Crystal record: CdIn4Sb4S (R3m)

The starting structure is a calculated one, made by putting other elements into a structure from the Materials Project or the Crystallography Open Database and relaxing it with the learned potential PET-OMat.

Method
Structure relaxed by r2SCAN in our DFT code. Also run on that structure: the hybrid HSE06 (our DFT code). Relaxed separately: PBEsol (our DFT code).

Computing times, on virtual CPUs of a shared AMD EPYC server
Method | k-points | One run
r2SCAN (our DFT code) | 6×6×6 | 90 s on 2 CPUs
r2SCAN (VASP) | 6×6×6 | not given
PBEsol (our DFT code) | 6×6×6 | 98 s on 1 CPU
r2SCAN+D3(BJ)-ATM (our DFT code) | 6×6×6 | 92 s on 1 CPU
HSEsol (our DFT code) | 4×4×4 | 96 s on 4 CPUs
HSE06 (our DFT code) | 4×4×4 | 2.1 min on 4 CPUs
One run is the wall time to compute the 10-atom cell from scratch, at fixed geometry with those k-points, plus any analysis of its bands, orbitals and charges, which differs between methods.

Spin-orbit coupling is left out of the properties listed below, though the crystal holds Sb. The formation energy's elemental references include the S8 molecule.

Structure
The crystal is trigonal (R3m). Its primitive cell in fractional coordinates:
a, b, c = 4.573, 4.573, 18.627 Å; α, β, γ = 97.05°, 97.05°, 60°
S 0.6529 0.6529 0.9586
Cd 0.9999 0.9999 0.9997
In 0.8032 0.8032 0.4095
In 0.6074 0.6074 0.8222
In 0.4009 0.4009 0.2028
In 0.2055 0.2055 0.6164
Sb 0.8546 0.8546 0.5638
Sb 0.4523 0.4523 0.357
Sb 0.2569 0.2569 0.7706
Sb 0.0502 0.0502 0.1507

Cd has 3 S at 2.75 and 1 Sb at 2.78 Å.

Properties
Property | Method and value
Band gap (eV) | r2SCAN gives 0.00, HSE06 gives 0.26, PBEsol gives 0.00
Formation energy (eV/atom) | r2SCAN gives −0.320, PBEsol gives −0.147
Volume per atom (Å³) | r2SCAN gives 33.40, PBEsol gives 32.76
Bulk modulus (GPa) | PBEsol gives 44
Shear modulus (GPa) | PBEsol gives 20
Debye temperature from elasticity (K) | PBEsol gives 196

It has no band gap in r2SCAN.

Stability
At 0 K, PBEsol finds no imaginary vibration at the zone centre.